Relaxed structures: Se

One point defect at a time was put into pure Se: Se vacancy; O interstitial. The perfect cell has 27 atoms. Its lattice was held, and the atoms relaxed.

A neutral O interstitial in Se (P3221), 27-atom cell, relaxed in PBEsol (VASP):
28
Lattice="-6.0542 3.4954 -5.127 -6.0542 -3.4954 5.127 0 6.9908 5.127" pbc="T T T"
Se -6.606 3.968 -3.331
Se -4.875 3.314 -1.6
Se -6.464 9.338 -0.144
Se -10.446 2.714 0.017
Se -2.583 2.676 0.026
Se -4.465 6.115 -0.012
Se -6.486 2.578 0.084
Se -8.558 6.21 0.063
Se -8.537 0.941 1.727
Se -6.488 4.369 1.743
Se -2.563 4.43 1.738
Se -10.449 4.469 1.732
Se -4.478 7.832 1.724
Se -4.497 0.931 1.772
Se -8.511 7.979 1.792
Se -8.993 3.537 3.446
Se -1.058 3.49 3.414
Se -7.074 0.025 3.485
Se -2.907 0.15 3.481
Se -4.993 3.521 3.471
Se -6.998 7.018 3.468
Se -2.97 6.985 3.46
Se -6.51 2.637 5.171
Se -8.513 6.16 5.158
Se -4.475 6.162 5.197
O -6.008 -1.51 6.436
Se -6.516 4.376 6.878
Se -4.991 3.48 8.561
